Relaxed structures: Cd7Se6Te

One point defect at a time was put into Cd7Se6Te: Se vacancy (site 6 of 6); Cd vacancy (site 5 of 7); Cd vacancy (site 7 of 7). The perfect cell has 42 atoms. Its lattice was held, and the atoms relaxed.

Cd7Se6Te (R3m), relaxed in LDA (CP2K):
{"group": "R3m", "cell": {"a": 4.313, "c": 73.946}, "sites": [["Cd", "3a", 0, 0, 0.1448], ["Cd", "3a", 0, 0, 0.2847], ["Cd", "3a", 0, 0, 0.4313], ["Cd", "3a", 0, 0, 0.5714], ["Cd", "3a", 0, 0, 0.7112], ["Cd", "3a", 0, 0, 0.8581], ["Cd", "3a", 0, 0, 0.9981], ["Se", "3a", 0, 0, 0.1092], ["Se", "3a", 0, 0, 0.2494], ["Se", "3a", 0, 0, 0.536], ["Se", "3a", 0, 0, 0.6762], ["Se", "3a", 0, 0, 0.8226], ["Se", "3a", 0, 0, 0.9628], ["Te", "3a", 0, 0, 0.3935]]}

A neutral Se vacancy (site 6 of 6) in Cd7Se6Te (R3m), 42-atom cell, relaxed in r2SCAN (our DFT code):
41
Lattice="-6.5708 3.7937 0 0 7.5874 0 2.1903 -1.2646 -25.0259" pbc="T T T"
Cd 2.04 -1.15 -24.993
Cd -0.174 2.603 -24.993
Cd -2.461 6.479 -24.297
Se 0.11 2.614 -22.302
Se -4.399 9.979 -22.302
Cd -3.707 7.199 -21.871
Cd 0.451 0.258 -21.298
Cd -2.188 3.274 -21.298
Se -4.192 7.479 -19.066
Se -2.091 3.744 -18.737
Se 0.093 7.526 -18.737
Cd 0.236 4.922 -18.052
Cd -4.285 5.081 -17.907
Cd -2.162 8.758 -17.907
Se 0.08 5.012 -15.362
Se -4.318 5.031 -15.262
Se -2.136 8.811 -15.262
Cd 0.057 2.516 -14.398
Cd -2.101 6.271 -14.408
Cd -4.34 10.074 -14.398
Se 0.003 2.53 -11.739
Se -2.181 6.317 -11.744
Se -4.38 10.114 -11.739
Cd 0.001 0 -10.847
Cd -2.19 3.793 -10.847
Cd -4.378 7.586 -10.848
Se -0.047 0.032 -8.187
Se -2.242 3.818 -8.187
Se -4.443 7.624 -8.183
Cd -4.427 5.095 -7.291
Cd -0.068 5.097 -7.271
Cd -2.245 8.873 -7.291
Te -2.301 1.331 -4.457
Te -4.493 5.121 -4.457
Te -0.203 5.175 -4.435
Cd -0.101 2.631 -3.325
Cd -4.52 10.153 -3.325
Cd -2.398 6.443 -3.175
Se -0.099 2.665 -0.679
Se -4.548 10.134 -0.679
Se -2.483 6.492 -0.514

A neutral Se vacancy (site 6 of 6) in Cd7Se6Te (R3m), 42-atom cell, relaxed in PBEsol (our DFT code):
41
Lattice="-6.513 3.7603 0 0 7.5205 0 2.171 -1.2534 -24.8178" pbc="T T T"
Cd 2.02 -1.135 -24.781
Cd -0.178 2.579 -24.781
Cd -2.443 6.424 -24.109
Se 0.121 2.604 -22.12
Se -4.365 9.874 -22.12
Cd -3.677 7.137 -21.693
Cd 0.451 0.262 -21.121
Cd -2.172 3.238 -21.121
Se -4.15 7.41 -18.922
Se -2.068 3.71 -18.579
Se 0.095 7.457 -18.579
Cd 0.241 4.875 -17.905
Cd -4.245 5.035 -17.763
Cd -2.141 8.679 -17.763
Se 0.081 4.967 -15.237
Se -4.278 4.986 -15.136
Se -2.115 8.733 -15.136
Cd 0.058 2.492 -14.279
Cd -2.081 6.215 -14.289
Cd -4.3 9.984 -14.279
Se 0.003 2.507 -11.64
Se -2.161 6.261 -11.645
Se -4.34 10.025 -11.64
Cd 0.001 0 -10.755
Cd -2.17 3.759 -10.755
Cd -4.339 7.519 -10.756
Se -0.047 0.033 -8.114
Se -2.223 3.784 -8.114
Se -4.407 7.558 -8.11
Cd -4.389 5.051 -7.227
Cd -0.07 5.054 -7.207
Cd -2.227 8.795 -7.227
Te -2.279 1.319 -4.418
Te -4.453 5.075 -4.418
Te -0.21 5.135 -4.396
Cd -0.1 2.611 -3.301
Cd -4.482 10.061 -3.301
Cd -2.382 6.389 -3.141
Se -0.099 2.647 -0.675
Se -4.512 10.043 -0.675
Se -2.467 6.438 -0.503

A neutral Se vacancy (site 6 of 6) in Cd7Se6Te (R3m), 42-atom cell, relaxed in LDA (CP2K):
41
Lattice="-6.4696 3.7352 0 0 7.4704 0 2.1565 -1.2451 -24.6485" pbc="T T T"
Cd 2.025 -1.139 -24.596
Cd -0.157 2.551 -24.596
Cd -2.393 6.362 -23.906
Se 0.131 2.598 -21.958
Se -4.341 9.793 -21.958
Cd -3.633 7.078 -21.514
Cd 0.356 0.218 -21.024
Cd -2.168 3.317 -21.024
Se -4.142 7.372 -18.794
Se -2.075 3.702 -18.472
Se 0.07 7.417 -18.472
Cd 0.21 4.859 -17.792
Cd -4.239 5.006 -17.657
Cd -2.141 8.638 -17.657
Se 0.069 4.941 -15.14
Se -4.264 4.958 -15.044
Se -2.113 8.684 -15.044
Cd 0.046 2.482 -14.188
Cd -2.081 6.182 -14.205
Cd -4.283 9.925 -14.188
Se 0 2.492 -11.564
Se -2.15 6.222 -11.574
Se -4.314 9.959 -11.564
Cd -2.159 3.737 -10.686
Cd -4.312 7.47 -10.685
Cd -0.003 7.471 -10.686
Se -0.041 0.028 -8.06
Se -2.201 3.756 -8.06
Se -4.369 7.503 -8.053
Cd -4.353 5.012 -7.176
Cd -0.061 5.015 -7.156
Cd -2.204 8.734 -7.176
Te -2.241 1.305 -4.379
Te -4.407 5.024 -4.379
Te -0.189 5.09 -4.358
Cd -0.074 2.586 -3.256
Cd -4.433 9.977 -3.256
Cd -2.351 6.338 -3.115
Se -0.067 2.624 -0.646
Se -4.463 9.951 -0.646
Se -2.432 6.385 -0.493

A neutral Cd vacancy (site 5 of 7) in Cd7Se6Te (R3m), 42-atom cell, relaxed in r2SCAN (our DFT code):
41
Lattice="-6.5708 3.7937 0 0 7.5874 0 2.1903 -1.2646 -25.0259" pbc="T T T"
Cd 0 2.53 -24.846
Cd -2.19 6.322 -24.841
Cd -4.382 10.116 -24.846
Se -4.381 2.529 -22.205
Se 0 2.529 -22.205
Se -2.19 6.323 -22.199
Cd 0.002 0.001 -21.295
Cd -2.19 3.791 -21.295
Cd -4.383 7.589 -21.295
Se 0 0 -18.659
Se -2.19 3.793 -18.659
Se -4.381 7.588 -18.659
Cd -4.38 5.059 -17.718
Cd -0.001 5.059 -17.719
Cd -2.19 8.851 -17.718
Se -4.304 5.099 -15.107
Se -0.074 5.101 -15.107
Se -2.187 8.766 -15.107
Cd 0.003 2.529 -14.437
Cd -4.379 10.114 -14.437
Se -2.191 6.323 -11.953
Se -4.38 2.529 -11.722
Se 0 2.529 -11.722
Cd -2.19 3.88 -11.014
Cd -4.307 7.545 -11.013
Cd -0.075 7.544 -11.014
Se -2.191 3.799 -8.279
Se -4.376 7.585 -8.278
Se -0.005 7.585 -8.279
Cd -2.19 1.267 -7.461
Cd -4.383 5.057 -7.461
Cd 0.001 5.057 -7.462
Te -2.191 1.267 -4.562
Te -4.383 5.057 -4.562
Te 0.001 5.058 -4.563
Cd 0 2.53 -3.355
Cd -2.192 6.324 -3.361
Cd -4.381 10.116 -3.355
Se 0 2.53 -0.722
Se -2.191 6.323 -0.726
Se -4.381 10.116 -0.722

A neutral Cd vacancy (site 5 of 7) in Cd7Se6Te (R3m), 42-atom cell, relaxed in PBEsol (our DFT code):
41
Lattice="-6.513 3.7603 0 0 7.5205 0 2.171 -1.2534 -24.8178" pbc="T T T"
Cd 0 2.508 -24.637
Cd -2.17 6.266 -24.631
Cd -4.343 10.027 -24.637
Se -4.342 2.506 -22.013
Se 0 2.507 -22.013
Se -2.17 6.267 -22.006
Cd 0.003 0.001 -21.105
Cd -2.171 3.757 -21.105
Cd -4.344 7.522 -21.105
Se 0.001 0 -18.486
Se -2.17 3.76 -18.486
Se -4.342 7.52 -18.486
Cd -2.17 1.255 -17.549
Cd -4.343 5.013 -17.549
Cd 0.002 5.013 -17.55
Se -4.237 5.07 -14.956
Se -0.102 5.073 -14.957
Se -2.168 8.655 -14.956
Cd 0.004 2.507 -14.333
Cd -4.34 10.024 -14.333
Se -2.173 6.268 -11.927
Se -4.343 2.507 -11.633
Se -0.001 2.507 -11.633
Cd -2.171 3.86 -10.938
Cd -4.258 7.472 -10.936
Cd -0.086 7.471 -10.938
Se -2.172 3.769 -8.227
Se -4.336 7.517 -8.225
Se -0.008 7.517 -8.227
Cd -2.172 1.259 -7.401
Cd -4.347 5.012 -7.401
Cd 0.002 5.012 -7.4
Te -2.171 1.257 -4.534
Te -4.345 5.012 -4.534
Te 0.001 5.013 -4.534
Cd -4.343 2.507 -3.33
Cd 0 2.508 -3.33
Cd -2.173 6.268 -3.339
Se 0.001 2.507 -0.717
Se -2.172 6.268 -0.724
Se -4.342 10.026 -0.717

A neutral Cd vacancy (site 5 of 7) in Cd7Se6Te (R3m), 42-atom cell, relaxed in LDA (CP2K):
41
Lattice="-6.4696 3.7352 0 0 7.4704 0 2.1565 -1.2451 -24.6485" pbc="T T T"
Cd 0 2.492 -24.463
Cd -2.154 6.224 -24.455
Cd -4.314 9.959 -24.463
Se -4.313 2.49 -21.853
Se 0.001 2.49 -21.853
Se -2.155 6.225 -21.844
Cd 0.004 0.002 -20.949
Cd -2.156 3.731 -20.949
Cd -4.315 7.472 -20.949
Se 0.004 0.001 -18.345
Se -2.156 3.731 -18.345
Se -4.315 7.472 -18.345
Cd -4.31 4.981 -17.413
Cd -0.001 4.981 -17.414
Cd -2.156 8.713 -17.413
Se -4.178 5.054 -14.833
Se -0.132 5.057 -14.834
Se -2.153 8.562 -14.833
Cd 0.004 2.49 -14.245
Cd -4.311 9.957 -14.245
Se -2.159 6.227 -11.913
Se -4.314 2.491 -11.561
Se -0.001 2.491 -11.561
Cd -2.158 3.846 -10.881
Cd -4.22 7.417 -10.879
Cd -0.096 7.416 -10.881
Se -2.158 3.747 -8.19
Se -4.305 7.466 -8.189
Se -0.011 7.466 -8.19
Cd -2.158 1.253 -7.358
Cd -4.32 4.977 -7.358
Cd 0.004 4.978 -7.358
Te -2.157 1.25 -4.51
Te -4.317 4.978 -4.51
Te 0.002 4.979 -4.51
Cd -4.314 2.49 -3.307
Cd 0 2.491 -3.307
Cd -2.158 6.226 -3.319
Se 0.001 2.491 -0.707
Se -2.157 6.226 -0.715
Se -4.313 9.959 -0.707

A neutral Cd vacancy (site 7 of 7) in Cd7Se6Te (R3m), 42-atom cell, relaxed in r2SCAN (our DFT code):
41
Lattice="-6.5708 3.7937 0 0 7.5874 0 2.1903 -1.2646 -25.0259" pbc="T T T"
Cd -4.381 2.529 -24.709
Cd 0 2.53 -24.709
Cd -2.191 6.323 -24.709
Se 0.002 2.436 -22.112
Se -4.461 2.576 -22.112
Se -2.109 6.368 -22.112
Cd -2.189 3.792 -21.443
Cd -4.378 7.587 -21.443
Se -0.001 0.001 -18.95
Se -2.19 3.794 -18.738
Se -4.381 7.587 -18.738
Cd -2.12 1.224 -18.001
Cd -4.452 5.017 -18.001
Cd 0 5.141 -18.001
Se -2.186 1.262 -15.287
Se -4.386 5.056 -15.288
Se -0.001 5.064 -15.288
Cd -4.38 2.529 -14.455
Cd 0 2.531 -14.455
Cd -2.192 6.322 -14.455
Se -4.379 2.528 -11.757
Se 0 2.531 -11.756
Se -2.192 6.322 -11.756
Cd 0 0 -10.915
Cd -2.19 3.793 -10.91
Cd -4.38 7.588 -10.91
Se 0 0 -8.221
Se -2.19 3.792 -8.217
Se -4.379 7.588 -8.217
Cd -2.189 1.264 -7.353
Cd -4.381 5.058 -7.359
Cd 0 5.059 -7.359
Te -2.191 1.265 -4.486
Te -4.381 5.058 -4.493
Te 0 5.058 -4.493
Cd -4.384 2.531 -3.255
Cd 0.002 2.531 -3.255
Cd -2.191 6.32 -3.255
Se -4.381 2.53 -0.652
Se 0 2.529 -0.652
Se -2.19 6.322 -0.652

A neutral Cd vacancy (site 7 of 7) in Cd7Se6Te (R3m), 42-atom cell, relaxed in PBEsol (our DFT code):
41
Lattice="-6.513 3.7603 0 0 7.5205 0 2.171 -1.2534 -24.8178" pbc="T T T"
Cd -4.339 2.505 -24.485
Cd 0 2.51 -24.485
Cd -2.173 6.265 -24.485
Se 0.002 2.381 -21.905
Se -4.45 2.569 -21.905
Se -2.061 6.328 -21.905
Cd -2.17 3.758 -21.284
Cd -4.339 7.521 -21.284
Se -0.002 0.001 -18.872
Se -2.172 3.761 -18.593
Se -4.343 7.521 -18.593
Cd -2.09 1.207 -17.871
Cd -4.427 4.966 -17.872
Cd -0.001 5.111 -17.872
Se -2.166 1.25 -15.181
Se -4.35 5.011 -15.182
Se -0.001 5.022 -15.182
Cd -4.341 2.506 -14.343
Cd -0.001 2.511 -14.343
Cd -2.175 6.266 -14.343
Se -4.341 2.506 -11.667
Se 0 2.51 -11.667
Se -2.173 6.266 -11.667
Cd -0.001 0 -10.822
Cd -2.171 3.76 -10.815
Cd -4.342 7.521 -10.815
Se 0 0 -8.149
Se -2.17 3.759 -8.143
Se -4.34 7.521 -8.143
Cd -2.169 1.252 -7.276
Cd -4.342 5.013 -7.284
Cd 0.001 5.014 -7.284
Te -2.17 1.253 -4.438
Te -4.342 5.013 -4.446
Te 0.001 5.014 -4.446
Cd -4.345 2.509 -3.215
Cd 0.004 2.508 -3.215
Cd -2.171 6.263 -3.215
Se -4.342 2.507 -0.63
Se 0.001 2.507 -0.63
Se -2.171 6.266 -0.63

A neutral Cd vacancy (site 7 of 7) in Cd7Se6Te (R3m), 42-atom cell, relaxed in LDA (CP2K):
41
Lattice="-6.4696 3.7352 0 0 7.4704 0 2.1565 -1.2451 -24.6485" pbc="T T T"
Cd -4.313 2.49 -24.301
Cd 0.001 2.488 -24.3
Cd -2.154 6.226 -24.3
Se 0.003 2.331 -21.731
Se -4.451 2.57 -21.732
Se -2.017 6.303 -21.731
Cd -2.155 3.732 -21.146
Cd -4.31 7.471 -21.146
Se -0.003 0.002 -18.808
Se -2.158 3.736 -18.47
Se -4.315 7.471 -18.47
Cd -2.066 1.193 -17.767
Cd -4.408 4.927 -17.768
Cd -0.001 5.089 -17.768
Se -2.149 1.241 -15.094
Se -4.324 4.976 -15.095
Se -0.002 4.992 -15.095
Cd -4.31 2.488 -14.255
Cd -0.002 2.497 -14.255
Cd -2.164 6.223 -14.255
Se -4.311 2.489 -11.596
Se 0 2.494 -11.596
Se -2.16 6.224 -11.596
Cd -0.001 0.001 -10.753
Cd -2.157 3.735 -10.742
Cd -4.313 7.471 -10.742
Se 0 0 -8.097
Se -2.156 3.733 -8.089
Se -4.311 7.471 -8.089
Cd -2.154 1.243 -7.219
Cd -4.313 4.979 -7.23
Cd 0.001 4.981 -7.23
Te -2.156 1.245 -4.397
Te -4.313 4.98 -4.409
Te 0.001 4.98 -4.409
Cd -4.317 2.492 -3.18
Cd 0.005 2.492 -3.18
Cd -2.156 6.22 -3.18
Se -4.315 2.492 -0.607
Se 0.005 2.492 -0.607
Se -2.155 6.22 -0.607
